Relaxed structures: Sr5Pd2Sn

One point defect at a time was put into Sr5Pd2Sn: Sr vacancy (3-fold site); Sn-on-Pd antisite; Sn interstitial. The perfect cell has 32 atoms. Its lattice was held, and the atoms relaxed.

Sr5Pd2Sn (Fmmm), relaxed in r2SCAN:
{"group": "Fmmm", "cell": {"a": 11.793, "b": 11.793, "c": 15.37}, "sites": [["Pd", "8g", 0.118, 0, 0], ["Pd", "8h", 0, 0.118, 0.5], ["Sn", "8f", 0.25, 0.25, 0.25], ["Sr", "8e", 0.25, 0.25, 0], ["Sr", "16m", 0, 0.1717, 0.1365], ["Sr", "16n", 0.1717, 0, 0.3636]]}

Sr5Pd2Sn (Fmmm), relaxed in PBEsol:
{"group": "Fmmm", "cell": {"a": 11.63, "b": 11.63, "c": 15.164}, "sites": [["Pd", "8g", 0.1192, 0, 0], ["Pd", "8h", 0, 0.1195, 0.5], ["Sn", "8f", 0.25, 0.25, 0.25], ["Sr", "8e", 0.25, 0.25, 0], ["Sr", "16m", 0, 0.1707, 0.1362], ["Sr", "16n", 0.1707, 0, 0.3639]]}

Sr5Pd2Sn (Fmmm), relaxed in r2SCAN+D3(BJ)-ATM:
{"group": "Fmmm", "cell": {"a": 11.729, "b": 11.729, "c": 15.253}, "sites": [["Pd", "8g", 0.1185, 0, 0], ["Pd", "8h", 0, 0.1186, 0.5], ["Sn", "8f", 0.25, 0.25, 0.25], ["Sr", "8e", 0.25, 0.25, 0], ["Sr", "16m", 0, 0.1714, 0.137], ["Sr", "16n", 0.1714, 0, 0.3631]]}

A neutral Sr vacancy (3-fold site) in Sr5Pd2Sn (Fmmm), 32-atom cell, relaxed in r2SCAN:
31
Lattice="-4.1694 -4.1694 -7.6848 -4.1694 -4.1694 7.6848 -8.3388 8.3388 0" pbc="T T T"
Sr -5.372 -1.202 -5.681
Sr -11.052 1.457 -5.608
Sn -8.307 0.049 -3.934
Sn -12.459 4.201 -3.934
Sr -6.895 -2.726 -2.335
Sr -10.977 -1.37 -2.071
Sr -13.878 1.531 -2.071
Sr -2.737 -1.571 -2.044
Sr -5.74 1.433 -2.044
Sr -9.844 2.665 -1.876
Pd -7.456 -5.21 -0.277
Pd -9.379 -3.286 -0.277
Pd -5.004 -0.834 -0.108
Pd -13.506 -0.998 -0.008
Pd -11.571 0.938 0.048
Pd -3.086 1.084 -0.028
Pd -7.323 3.21 0.056
Pd -9.298 5.185 0.056
Sr -4.832 -3.843 0.558
Sr -8.012 -0.663 0.558
Sr -9.808 2.7 2.032
Sr -11.157 -1.411 2.109
Sr -2.656 -1.371 2.098
Sr -13.919 1.351 2.109
Sr -5.541 1.513 2.098
Sn -8.444 0.08 3.911
Sn -12.428 4.064 3.911
Sr -5.723 -1.553 5.228
Sr -11.088 1.42 5.626
Sr -4.168 -4.097 7.589
Sr -8.267 0.001 7.589

A neutral Sr vacancy (3-fold site) in Sr5Pd2Sn (Fmmm), 32-atom cell, relaxed in PBEsol:
31
Lattice="-4.112 -4.112 -7.5821 -4.112 -4.112 7.5821 -8.224 8.224 0" pbc="T T T"
Sr -5.288 -1.176 -5.58
Sr -10.916 1.42 -5.533
Sn -8.197 0.04 -3.858
Sn -12.296 4.139 -3.858
Sr -6.812 -2.7 -2.273
Sr -2.701 -1.511 -2.025
Sr -10.856 -1.349 -2.047
Sr -5.623 1.411 -2.025
Sr -13.685 1.48 -2.047
Sr -9.7 2.636 -1.86
Pd -7.34 -5.15 -0.26
Pd -9.262 -3.228 -0.26
Pd -4.945 -0.833 -0.112
Pd -13.335 -0.999 -0.006
Pd -3.031 1.081 -0.018
Pd -11.399 0.937 0.053
Pd -7.223 3.139 0.056
Pd -9.197 5.113 0.056
Sr -4.677 -3.829 0.473
Sr -7.941 -0.565 0.473
Sr -9.667 2.669 2.014
Sr -11.002 -1.395 2.072
Sr -2.635 -1.344 2.069
Sr -13.731 1.334 2.072
Sr -5.456 1.477 2.069
Sn -8.313 0.071 3.847
Sn -12.265 4.023 3.847
Sr -5.621 -1.509 5.205
Sr -10.956 1.38 5.551
Sr -4.112 -4.051 7.502
Sr -8.163 0 7.502

A neutral Sr vacancy (3-fold site) in Sr5Pd2Sn (Fmmm), 32-atom cell, relaxed in r2SCAN+D3(BJ)-ATM:
31
Lattice="-4.147 -4.147 -7.6265 -4.147 -4.147 7.6265 -8.294 8.294 0" pbc="T T T"
Sr -5.333 -1.186 -5.618
Sr -10.999 1.442 -5.555
Sn -8.262 0.047 -3.894
Sn -12.394 4.179 -3.894
Sr -6.86 -2.713 -2.312
Sr -10.932 -1.364 -2.067
Sr -13.805 1.509 -2.067
Sr -2.717 -1.548 -2.039
Sr -5.695 1.43 -2.039
Sr -9.789 2.652 -1.876
Pd -7.409 -5.187 -0.27
Pd -9.334 -3.262 -0.27
Pd -4.982 -0.835 -0.112
Pd -13.439 -0.998 -0.008
Pd -11.5 0.941 0.046
Pd -3.064 1.083 -0.022
Pd -7.285 3.177 0.058
Pd -9.264 5.156 0.058
Sr -4.769 -3.84 0.521
Sr -7.987 -0.622 0.521
Sr -9.752 2.689 2.028
Sr -11.092 -1.401 2.097
Sr -2.654 -1.366 2.094
Sr -13.842 1.349 2.097
Sr -5.513 1.493 2.094
Sn -8.395 0.075 3.876
Sn -12.366 4.046 3.876
Sr -5.691 -1.544 5.187
Sr -11.035 1.406 5.58
Sr -4.147 -4.077 7.545
Sr -8.224 0 7.545

A neutral Sn-on-Pd antisite in Sr5Pd2Sn (Fmmm), 32-atom cell, relaxed in r2SCAN:
{"group": "Amm2", "cell": {"a": 11.793, "b": 15.37, "c": 11.793}, "sites": [["Pd", "2a", 0, 0, 0.1311], ["Pd", "2b", 0.5, 0, 0.6318], ["Pd", "2b", 0.5, 0, 0.8673], ["Pd", "4c", 0.1182, 0, 0.7496], ["Pd", "4c", 0.3839, 0, 0.2503], ["Sn", "2a", 0, 0, 0.3706], ["Sn", "8f", 0.2499, 0.2479, 0.9996], ["Sr", "4c", 0.2477, 0, 0.9975], ["Sr", "4c", 0.254, 0, 0.5021], ["Sr", "4d", 0, 0.1373, 0.921], ["Sr", "4d", 0, 0.1402, 0.5836], ["Sr", "4e", 0.5, 0.1355, 0.0766], ["Sr", "4e", 0.5, 0.1385, 0.4221], ["Sr", "8f", 0.179, 0.138, 0.2486], ["Sr", "8f", 0.3301, 0.1373, 0.7502]]}

A neutral Sn-on-Pd antisite in Sr5Pd2Sn (Fmmm), 32-atom cell, relaxed in PBEsol:
{"group": "Amm2", "cell": {"a": 11.63, "b": 15.164, "c": 11.63}, "sites": [["Pd", "2a", 0, 0, 0.1312], ["Pd", "2b", 0.5, 0, 0.6302], ["Pd", "2b", 0.5, 0, 0.8689], ["Pd", "4c", 0.1194, 0, 0.7502], ["Pd", "4c", 0.3822, 0, 0.2497], ["Sn", "2a", 0, 0, 0.3705], ["Sn", "8f", 0.2507, 0.2487, 0.9994], ["Sr", "4c", 0.2481, 0, 0.9983], ["Sr", "4c", 0.2543, 0, 0.5017], ["Sr", "4d", 0, 0.1374, 0.9208], ["Sr", "4d", 0, 0.1399, 0.5859], ["Sr", "4e", 0.5, 0.1354, 0.0773], ["Sr", "4e", 0.5, 0.1377, 0.4206], ["Sr", "8f", 0.1783, 0.1386, 0.2477], ["Sr", "8f", 0.3307, 0.1364, 0.7504]]}

A neutral Sn-on-Pd antisite in Sr5Pd2Sn (Fmmm), 32-atom cell, relaxed in r2SCAN+D3(BJ)-ATM:
{"group": "Amm2", "cell": {"a": 11.729, "b": 15.253, "c": 11.729}, "sites": [["Pd", "2a", 0, 0, 0.1307], ["Pd", "2b", 0.5, 0, 0.6312], ["Pd", "2b", 0.5, 0, 0.8678], ["Pd", "4c", 0.1188, 0, 0.7497], ["Pd", "4c", 0.3834, 0, 0.2502], ["Sn", "2a", 0, 0, 0.3713], ["Sn", "8f", 0.25, 0.248, 0.9996], ["Sr", "4c", 0.2476, 0, 0.9974], ["Sr", "4c", 0.2541, 0, 0.5022], ["Sr", "4d", 0, 0.1379, 0.9207], ["Sr", "4d", 0, 0.1408, 0.5842], ["Sr", "4e", 0.5, 0.136, 0.0768], ["Sr", "4e", 0.5, 0.1389, 0.4217], ["Sr", "8f", 0.1787, 0.1384, 0.2485], ["Sr", "8f", 0.3304, 0.1379, 0.7502]]}
